Relaxed structures: Sn2HfSiO6

Biaxial strain was applied to Sn2HfSiO6 in the (0001) plane. Positive strain is tensile. Indices refer to the conventional cell of the ordered crystal (R3). The atoms and the rest of the lattice relaxed, so that the only stress is the imposed one.

Sn2HfSiO6 (R3), relaxed in sX-LDA (VASP):
{"group": "R3", "cell": {"a": 4.971, "c": 20.473}, "sites": [["Hf", "3a", 0, 0, 0.6674], ["O", "9b", 0.0047, 0.2951, 0.3825], ["O", "9b", 0.0071, 0.7099, 0.2838], ["Si", "3a", 0, 0, 0.333], ["Sn", "3a", 0, 0, 0.1052], ["Sn", "3a", 0, 0, 0.8954]]}

Sn2HfSiO6 (R3), -1% biaxial strain in the (0001) plane, relaxed in r2SCAN+rVV10 (our DFT code):
{"group": "R3", "cell": {"a": 5.015, "c": 20.631}, "sites": [["Hf", "3a", 0, 0, 0.3326], ["O", "9b", 0.0424, 0.3731, 0.2833], ["O", "9b", 0.0426, 0.6717, 0.3837], ["Si", "3a", 0, 0, 0.667], ["Sn", "3a", 0, 0, 0.1058], ["Sn", "3a", 0, 0, 0.8936]]}

Sn2HfSiO6 (R3), -1% biaxial strain in the (0001) plane, relaxed in rVV10 (our DFT code):
{"group": "R3", "cell": {"a": 5.115, "c": 20.539}, "sites": [["Hf", "3a", 0, 0, 0.6672], ["O", "9b", 0.0071, 0.2946, 0.3843], ["O", "9b", 0.0087, 0.7126, 0.282], ["Si", "3a", 0, 0, 0.3332], ["Sn", "3a", 0, 0, 0.1079], ["Sn", "3a", 0, 0, 0.8928]]}

Sn2HfSiO6 (R3), -1% biaxial strain in the (0001) plane, relaxed in sX-LDA (VASP):
{"group": "R3", "cell": {"a": 4.921, "c": 20.731}, "sites": [["Hf", "3a", 0, 0, 0.6674], ["O", "9b", 0.0033, 0.2949, 0.3823], ["O", "9b", 0.0058, 0.7088, 0.2841], ["Si", "3a", 0, 0, 0.333], ["Sn", "3a", 0, 0, 0.1051], ["Sn", "3a", 0, 0, 0.8954]]}

Sn2HfSiO6 (R3), -2% biaxial strain in the (0001) plane, relaxed in r2SCAN+rVV10 (our DFT code):
{"group": "R3", "cell": {"a": 4.964, "c": 20.806}, "sites": [["Hf", "3a", 0, 0, 0.3326], ["O", "9b", 0.041, 0.3733, 0.2833], ["O", "9b", 0.0415, 0.6705, 0.3837], ["Si", "3a", 0, 0, 0.6671], ["Sn", "3a", 0, 0, 0.1062], ["Sn", "3a", 0, 0, 0.8932]]}

Sn2HfSiO6 (R3), -2% biaxial strain in the (0001) plane, relaxed in rVV10 (our DFT code):
{"group": "R3", "cell": {"a": 5.063, "c": 20.763}, "sites": [["Hf", "3a", 0, 0, 0.6672], ["O", "9b", 0.0054, 0.2943, 0.3842], ["O", "9b", 0.0074, 0.7114, 0.2822], ["Si", "3a", 0, 0, 0.3331], ["Sn", "3a", 0, 0, 0.108], ["Sn", "3a", 0, 0, 0.8927]]}

Sn2HfSiO6 (R3), -2% biaxial strain in the (0001) plane, relaxed in sX-LDA (VASP):
{"group": "R3", "cell": {"a": 4.872, "c": 20.913}, "sites": [["Hf", "3a", 0, 0, 0.6674], ["O", "9b", 0.0017, 0.2947, 0.3823], ["O", "9b", 0.0046, 0.7076, 0.2841], ["Si", "3a", 0, 0, 0.3329], ["Sn", "3a", 0, 0, 0.1055], ["Sn", "3a", 0, 0, 0.8951]]}

Sn2HfSiO6 (R3), -3% biaxial strain in the (0001) plane, relaxed in r2SCAN+rVV10 (our DFT code) (doubtful):
{"group": "R3", "cell": {"a": 4.913, "c": 20.979}, "sites": [["Hf", "3a", 0, 0, 0.3325], ["O", "9b", 0.0007, 0.2938, 0.6166], ["O", "9b", 0.0403, 0.6693, 0.3837], ["Si", "3a", 0, 0, 0.6671], ["Sn", "3a", 0, 0, 0.1065], ["Sn", "3a", 0, 0, 0.8928]]}

Sn2HfSiO6 (R3), -3% biaxial strain in the (0001) plane, relaxed in rVV10 (our DFT code):
{"group": "R3", "cell": {"a": 5.012, "c": 20.983}, "sites": [["Hf", "3a", 0, 0, 0.3327], ["O", "9b", 0.043, 0.3726, 0.2827], ["O", "9b", 0.0434, 0.6727, 0.3843], ["Si", "3a", 0, 0, 0.6669], ["Sn", "3a", 0, 0, 0.1075], ["Sn", "3a", 0, 0, 0.8919]]}

Sn2HfSiO6 (R3), -3% biaxial strain in the (0001) plane, relaxed in sX-LDA (VASP):
{"group": "R3", "cell": {"a": 4.822, "c": 21.033}, "sites": [["Hf", "3a", 0, 0, 0.6674], ["O", "9b", 0.0001, 0.2944, 0.3824], ["O", "9b", 0.0034, 0.7064, 0.284], ["Si", "3a", 0, 0, 0.3329], ["Sn", "3a", 0, 0, 0.1061], ["Sn", "3a", 0, 0, 0.8945]]}

Sn2HfSiO6 (R3), -3% biaxial strain in the (0001) plane, other dimensions held, relaxed in r2SCAN+rVV10 (our DFT code):
{"group": "R3", "cell": {"a": 4.913, "c": 20.449}, "sites": [["Hf", "3a", 0, 0, 0.3323], ["O", "9b", 0.0013, 0.2938, 0.6155], ["O", "9b", 0.0404, 0.6699, 0.385], ["Si", "3a", 0, 0, 0.6672], ["Sn", "3a", 0, 0, 0.109], ["Sn", "3a", 0, 0, 0.8902]]}

Sn2HfSiO6 (R3), -3% biaxial strain in the (0001) plane, other dimensions held, relaxed in rVV10 (our DFT code):
{"group": "R3", "cell": {"a": 5.012, "c": 20.309}, "sites": [["Hf", "3a", 0, 0, 0.3326], ["O", "9b", 0.0431, 0.373, 0.2811], ["O", "9b", 0.0438, 0.6733, 0.386], ["Si", "3a", 0, 0, 0.667], ["Sn", "3a", 0, 0, 0.1106], ["Sn", "3a", 0, 0, 0.8885]]}

Sn2HfSiO6 (R3), -3% biaxial strain in the (0001) plane, other dimensions held, relaxed in sX-LDA (VASP):
{"group": "R3", "cell": {"a": 4.822, "c": 20.554}, "sites": [["Hf", "3a", 0, 0, 0.6677], ["O", "9b", 0.0039, 0.7066, 0.2828], ["O", "9b", 0.0394, 0.3722, 0.0501], ["Si", "3a", 0, 0, 0.3328], ["Sn", "3a", 0, 0, 0.1085], ["Sn", "3a", 0, 0, 0.8923]]}
